Crystal record: HoFe2Al2Ge (P6/mmm)

The starting structure is that of LuNi2Al3 (P6/mmm), with Lu replaced by Ho, Ni replaced by Fe, and the Al on one of its sites replaced by Ge.

Method
VASP relaxed the atoms and the lattice in PBE, with PBE PAW potentials (Al, Fe_pv, Ge_d, Ho_3), a 520 eV cutoff, Gaussian smearing of 0.1 eV and 4×4×7 k-points along the computed cell's own vectors. The spins are collinear and spin–orbit coupling is left out, so no moment has an orbital part. An atom's moment is the part within a sphere round it, so the atoms' moments needn't add up to the cell's. In a test, such moments on V to Ni lay typically 0.2 to 0.4 μB from measured ordered moments. In a test, a search of spin orders like the one below ended with antiparallel spins for three in four known antiferromagnets, and with parallel ones for seven in eight ferromagnets.

Computing times, on virtual CPUs of a shared server
Method | k-points | Work | Runs | Total CPU time
PBE (VASP) | 4×4×7 | 1 cell of 18 atoms, relaxed | 6 | 4.2 h
A total includes any relaxation, mostly from another method's geometry, and further runs for band edges, spin states, other properties or references, whose cells and meshes can differ.

The 4f electrons of Ho are frozen in the core, as in Ho³⁺, so no computed moment includes theirs. By Hund's rules the free ion has 10 μB, from spin and orbit together, and a crystal's field can lower that. The PBE formation energy is against the pure elements, each relaxed by the same method, and has no fitted corrections. In a test on known compounds, such values lay typically 0.05 eV per atom from measured enthalpies, and over 0.18 in one case of ten. It doesn't show whether the crystal is stable against other compounds.

Structure
The crystal is hexagonal, P6/mmm (No. 191), with a = 8.980 Å, c = 4.067 Å. These and the sites are of the conventional cell, and the computed one has 18 atoms.

Element | Site | Position | Spin moment in PBE, without the 4f electrons of Ho (μB)
Al | 6k | 0, 0.2897, 1/2 | −0.02
Fe | 6l | 0.1842, 0.3683, 0 | 1.22
Ge | 3f | 0, 1/2, 0 | −0.02
Ho | 1a | 0, 0, 0 | −0.26
Ho | 2d | 1/3, 2/3, 1/2 | −0.04

Results
Net spin moment of the 18-atom cell, without the 4f electrons of Ho: PBE gives 6.81 μB
Formation energy: PBE gives −0.359 eV/atom
Volume: PBE gives 15.78 Å³ per atom

In PBE the state given has parallel spins, and no gap or one of under 0.1 eV. Its spins started with sizes of 3 μB on Fe. The crystal was first relaxed from a start with parallel spins, and two other patterns of signs were then tried at that geometry. The first state is the one given. The nearest other had no atom with a moment of 0.1 μB or more, with a net moment of 0.00 μB for this cell, and lay 27 meV per atom of Fe above it. An order that wasn't tried may lie lower. The relaxation kept the symmetry of the atoms and their starting spins. Any distortions of under 0.02 Å were then averaged out.